Relaxed structures: Al3PAs2

In Al3PAs2, every P atom was replaced by N or Sb. Each began in the structure of Al3PAs2, and the atoms and the lattice relaxed within its symmetry.

Al3NAs2 (I-4m2), relaxed in PW91 (GPAW):
{"group": "I-4m2", "cell": {"a": 3.76, "c": 15.424}, "sites": [["Al", "2a", 0, 0, 0], ["Al", "4e", 0, 0, 0.3039], ["As", "4f", 0, 0.5, 0.0977], ["N", "2d", 0, 0.5, 0.75]]}
